Relaxed structures: Ag4Zn

In Ag4Zn, one Ag atom in 28 (next to 8 Ag and 4 Zn) was replaced by Li, Cu or Au. All runs used one cell of 35 atoms, in which the atoms and the lattice relaxed.

Li substituting for Ag (next to 8 Ag and 4 Zn) in Ag4Zn (C2/m), 1 in 28, relaxed in r2SCAN:
35
Lattice="2.9029 7.7787 0 -4.361 1.947 7.3233 4.361 -1.947 7.3233" pbc="T T T"
Ag 1.449 1.953 1.412
Ag 1.455 5.834 1.396
Ag 0.001 3.9 2.926
Ag 2.917 3.905 2.909
Ag 2.905 7.76 2.914
Ag -1.46 1.925 4.429
Ag 1.451 1.941 4.415
Ag 1.438 5.85 4.436
Ag 4.357 5.833 4.427
Li -0.004 7.78 5.837
Ag 2.906 0.003 5.931
Ag -0.005 3.9 5.931
Ag 2.905 3.885 5.931
Ag 2.872 7.778 5.934
Zn 1.448 1.946 7.326
Zn 4.363 1.941 7.326
Zn -4.355 1.956 7.325
Zn -1.455 1.953 7.32
Zn -1.455 5.829 7.32
Zn 1.445 5.826 7.325
Zn 4.357 5.833 7.321
Ag -0.004 7.78 8.6
Ag 2.907 0.003 8.73
Ag 0.001 3.881 8.735
Ag 2.904 3.884 8.73
Ag 2.899 7.78 8.719
Ag -1.466 1.929 10.232
Ag 1.449 1.935 10.249
Ag 4.357 5.833 10.233
Ag 1.448 5.853 10.237
Ag -0.001 3.894 11.738
Ag 2.91 3.91 11.752
Ag 2.915 7.763 11.759
Ag 1.455 1.935 13.254
Ag 1.481 5.835 13.258

Li substituting for Ag (next to 8 Ag and 4 Zn) in Ag4Zn (C2/m), 1 in 28, relaxed in PBEsol:
35
Lattice="2.8707 7.7267 0 -4.3146 1.9347 7.2191 4.3146 -1.9347 7.2191" pbc="T T T"
Zn 0.003 0.011 0.003
Ag 1.433 1.938 1.397
Ag 1.439 5.795 1.382
Ag 0.001 3.873 2.887
Ag 2.884 3.877 2.869
Ag 2.873 7.709 2.875
Ag -1.444 1.912 4.364
Ag 1.435 1.927 4.35
Ag 1.423 5.81 4.369
Ag 4.31 5.794 4.359
Li -0.005 7.728 5.74
Ag 2.876 0.001 5.84
Ag -0.006 3.873 5.84
Ag 2.873 3.859 5.84
Ag 2.843 7.726 5.845
Zn -1.438 1.941 7.218
Zn 1.433 1.933 7.222
Zn 4.316 1.928 7.222
Zn -1.442 5.789 7.218
Zn 1.431 5.784 7.222
Zn 4.31 5.794 7.216
Ag -0.005 7.728 8.489
Ag 2.875 0.005 8.613
Ag 0.002 3.857 8.616
Ag 2.874 3.856 8.613
Ag 2.866 7.728 8.601
Ag -1.45 1.918 10.088
Ag 1.433 1.922 10.106
Ag 1.432 5.813 10.094
Ag 4.31 5.794 10.087
Ag -0.001 3.868 11.569
Ag 2.878 3.883 11.583
Ag 2.882 7.712 11.588
Ag 1.44 1.923 13.059
Ag 1.462 5.796 13.064

Li substituting for Ag (next to 8 Ag and 4 Zn) in Ag4Zn (C2/m), 1 in 28, relaxed in HSE06:
35
Lattice="2.9312 7.8781 0 -4.3988 1.9701 7.3712 4.3988 -1.9701 7.3712" pbc="T T T"
Zn 0.005 0.011 0.004
Ag 1.461 1.977 1.427
Ag 1.472 5.907 1.41
Ag 0.004 3.949 2.947
Ag 2.944 3.953 2.93
Ag 2.932 7.86 2.937
Ag 1.465 1.965 4.443
Ag -1.472 1.95 4.454
Ag 1.453 5.923 4.461
Ag 4.398 5.908 4.452
Li -0.001 7.878 5.858
Ag 2.934 0.003 5.964
Ag -0.005 3.949 5.964
Ag 2.93 3.936 5.964
Ag 2.902 7.877 5.968
Zn -1.467 1.978 7.371
Zn 1.461 1.972 7.375
Zn 4.403 1.967 7.375
Zn -1.466 5.901 7.371
Zn 1.46 5.897 7.376
Zn 4.398 5.908 7.369
Ag -0.001 7.878 8.666
Ag 2.932 0.006 8.793
Ag 0.004 3.932 8.798
Ag 2.932 3.933 8.793
Ag 2.925 7.88 8.781
Ag -1.478 1.955 10.301
Ag 1.461 1.96 10.318
Ag 1.465 5.926 10.309
Ag 4.398 5.908 10.297
Ag 0.001 3.944 11.814
Ag 2.937 3.959 11.825
Ag 2.943 7.864 11.832
Ag 1.47 1.96 13.335
Ag 1.494 5.91 13.339

Cu substituting for Ag (next to 8 Ag and 4 Zn) in Ag4Zn (C2/m), 1 in 28, relaxed in r2SCAN:
35
Lattice="2.8982 7.7375 0 -4.3586 1.9385 7.3281 4.3586 -1.9385 7.3281" pbc="T T T"
Ag 1.462 1.944 1.39
Ag 1.43 5.803 1.407
Ag -0.015 3.87 2.941
Ag 2.889 3.891 2.916
Ag 2.912 7.723 2.898
Ag -1.478 1.881 4.448
Ag 1.453 1.918 4.409
Ag 4.352 5.801 4.421
Ag 1.418 5.847 4.456
Ag 2.914 -0.011 5.933
Ag -0.011 3.837 5.926
Ag 2.892 3.876 5.933
Cu -0.006 7.74 5.949
Ag 2.877 7.736 5.945
Zn -1.501 1.894 7.284
Zn 1.455 1.927 7.334
Zn 4.351 1.938 7.334
Zn -1.41 5.848 7.284
Zn 1.398 5.84 7.282
Zn 4.352 5.801 7.331
Zn -1.411 9.64 7.282
Ag 0.018 0.001 8.735
Ag 2.922 -0.012 8.727
Ag -0.014 3.86 8.718
Ag 2.884 3.877 8.727
Ag -0.006 7.74 8.66
Ag -1.442 1.913 10.244
Ag 1.434 5.818 10.226
Ag 4.352 5.801 10.249
Ag 1.462 1.934 10.269
Ag -0.005 3.886 11.737
Ag 2.926 3.923 11.776
Ag 2.928 7.694 11.785
Ag 1.458 1.966 13.254
Ag 1.469 5.806 13.273

Cu substituting for Ag (next to 8 Ag and 4 Zn) in Ag4Zn (C2/m), 1 in 28, relaxed in PBEsol:
35
Lattice="2.8679 7.6805 0 -4.3149 1.925 7.2305 4.3149 -1.925 7.2305" pbc="T T T"
Ag 1.445 1.927 1.379
Ag 1.417 5.762 1.392
Ag -0.013 3.842 2.901
Ag 2.862 3.861 2.877
Ag 2.88 7.665 2.864
Ag 1.438 1.905 4.349
Ag -1.461 1.874 4.384
Ag 1.405 5.798 4.392
Ag 4.307 5.758 4.36
Ag 2.882 -0.01 5.85
Ag -0.011 3.814 5.844
Ag 2.865 3.846 5.85
Cu -0.008 7.683 5.847
Ag 2.845 7.679 5.859
Zn -1.478 1.888 7.194
Zn 1.439 1.913 7.237
Zn 4.308 1.923 7.237
Zn -1.404 5.798 7.194
Zn 1.391 5.79 7.192
Zn 4.307 5.758 7.233
Zn -1.406 9.576 7.192
Ag -0.008 7.683 8.542
Ag 0.015 -0.001 8.622
Ag 2.89 -0.011 8.619
Ag -0.013 3.834 8.61
Ag 2.857 3.847 8.619
Ag -1.43 1.9 10.107
Ag 1.445 1.919 10.132
Ag 1.419 5.776 10.095
Ag 4.307 5.758 10.118
Ag -0.006 3.856 11.579
Ag 2.893 3.887 11.615
Ag 2.894 7.644 11.622
Ag 1.443 1.947 13.074
Ag 1.455 5.762 13.089

Cu substituting for Ag (next to 8 Ag and 4 Zn) in Ag4Zn (C2/m), 1 in 28, relaxed in HSE06:
35
Lattice="2.9261 7.8393 0 -4.3983 1.9631 7.3727 4.3983 -1.9631 7.3727" pbc="T T T"
Ag 1.473 1.965 1.407
Ag 1.446 5.883 1.419
Ag 2.919 3.94 2.933
Ag 2.938 7.824 2.922
Ag -0.011 3.921 2.955
Ag 1.466 1.945 4.434
Ag 4.393 5.878 4.448
Ag -1.488 1.915 4.468
Ag 1.436 5.915 4.478
Ag 2.939 -0.007 5.964
Ag -0.01 3.894 5.958
Ag 2.921 3.924 5.964
Cu -0.005 7.841 5.965
Ag 2.904 7.839 5.972
Zn -1.504 1.926 7.337
Zn -1.432 5.917 7.337
Zn 1.424 5.909 7.335
Zn -1.434 9.773 7.335
Zn 1.466 1.953 7.378
Zn 4.394 1.964 7.378
Zn 4.393 5.878 7.373
Ag -0.005 7.841 8.715
Ag 0.016 -0.003 8.792
Ag 2.946 -0.01 8.788
Ag -0.011 3.915 8.779
Ag 2.914 3.927 8.788
Ag -1.457 1.94 10.305
Ag 1.473 1.959 10.328
Ag 1.45 5.896 10.295
Ag 4.393 5.878 10.319
Ag -0.004 3.935 11.807
Ag 2.95 3.965 11.841
Ag 2.952 7.804 11.851
Ag 1.472 1.986 13.331
Ag 1.484 5.881 13.345

Au substituting for Ag (next to 8 Ag and 4 Zn) in Ag4Zn (C2/m), 1 in 28, relaxed in r2SCAN:
35
Lattice="2.9062 7.7577 0 -4.37 1.9433 7.3632 4.37 -1.9433 7.3632" pbc="T T T"
Ag 1.459 1.935 1.39
Ag 1.444 5.82 1.407
Ag 0.001 0.007 2.922
Ag -0.008 3.874 2.929
Ag 2.898 3.874 2.928
Ag -1.463 1.936 4.435
Ag 1.456 1.934 4.432
Ag 1.45 5.823 4.433
Ag 4.364 5.817 4.431
Ag 0.018 -0.001 5.961
Ag 2.92 -0.007 5.96
Ag -0.005 3.863 5.956
Ag 2.902 3.882 5.96
Au -0.006 7.76 6.013
Zn 1.444 5.833 7.348
Zn -1.456 9.687 7.348
Zn -1.467 1.925 7.354
Zn 1.459 1.936 7.365
Zn 4.363 1.94 7.365
Zn -1.452 5.837 7.354
Zn 4.364 5.817 7.364
Ag 0.008 -0.001 8.77
Ag 2.917 -0.006 8.761
Ag -0.008 3.884 8.753
Ag 2.904 3.882 8.762
Ag -0.006 7.76 8.818
Ag -1.447 1.945 10.292
Ag 1.459 1.945 10.292
Ag 1.45 5.812 10.285
Ag 4.364 5.817 10.291
Ag -0.005 3.884 11.795
Ag 2.915 3.883 11.798
Ag 2.908 7.753 11.796
Ag 1.457 1.956 13.319
Ag 1.434 5.819 13.324

Au substituting for Ag (next to 8 Ag and 4 Zn) in Ag4Zn (C2/m), 1 in 28, relaxed in PBEsol:
35
Lattice="2.8736 7.6863 0 -4.3267 1.9276 7.2696 4.3267 -1.9276 7.2696" pbc="T T T"
Ag 1.443 1.919 1.38
Ag 1.429 5.766 1.392
Ag 0.001 0.006 2.889
Ag -0.008 3.841 2.893
Ag 2.87 3.839 2.894
Ag -1.447 1.922 4.375
Ag 1.44 1.918 4.374
Ag 1.434 5.768 4.374
Ag 4.317 5.762 4.373
Ag 0.013 0 5.88
Ag 2.888 -0.007 5.88
Ag -0.005 3.832 5.877
Ag 2.874 3.845 5.88
Au -0.009 7.69 5.918
Zn -1.45 1.914 7.263
Zn 1.442 1.918 7.271
Zn 4.319 1.92 7.271
Zn -1.442 5.78 7.263
Zn 1.43 5.776 7.26
Zn 4.317 5.762 7.271
Zn -1.449 9.604 7.26
Ag -0.008 3.847 8.65
Ag 0.006 -0.001 8.662
Ag 2.886 -0.007 8.656
Ag 2.875 3.845 8.656
Ag -0.009 7.69 8.698
Ag -1.436 1.927 10.164
Ag 1.443 1.925 10.163
Ag 1.434 5.76 10.158
Ag 4.317 5.762 10.164
Ag -0.006 3.848 11.643
Ag 2.882 3.844 11.645
Ag 2.875 7.684 11.644
Ag 1.44 1.933 13.147
Ag 1.421 5.766 13.149

Au substituting for Ag (next to 8 Ag and 4 Zn) in Ag4Zn (C2/m), 1 in 28, relaxed in HSE06:
35
Lattice="2.9341 7.855 0 -4.4074 1.966 7.4051 4.4074 -1.966 7.4051" pbc="T T T"
Ag 1.474 1.961 1.404
Ag 1.455 5.894 1.422
Ag 0.003 0.006 2.94
Ag -0.008 3.923 2.948
Ag 2.924 3.926 2.947
Ag -1.476 1.957 4.461
Ag 1.47 1.959 4.454
Ag 1.463 5.898 4.46
Ag 4.404 5.89 4.457
Ag 0.013 0 5.989
Ag 2.944 -0.004 5.988
Ag -0.003 3.91 5.984
Ag 2.93 3.93 5.988
Au -0.004 7.856 6.04
Zn -1.481 1.945 7.391
Zn 1.472 1.96 7.408
Zn 4.401 1.966 7.408
Zn -1.46 5.913 7.391
Zn 1.455 5.91 7.386
Zn 4.404 5.89 7.406
Zn -1.462 9.803 7.386
Ag 0.011 -0.003 8.827
Ag 2.944 -0.009 8.817
Ag -0.008 3.931 8.809
Ag 2.929 3.934 8.817
Ag -0.004 7.856 8.866
Ag 1.463 5.886 10.345
Ag -1.458 1.966 10.352
Ag 1.474 1.969 10.353
Ag 4.404 5.89 10.359
Ag -0.003 3.932 11.859
Ag 2.942 3.935 11.866
Ag 2.938 7.848 11.865
Ag 1.469 1.982 13.389
Ag 1.453 5.891 13.394
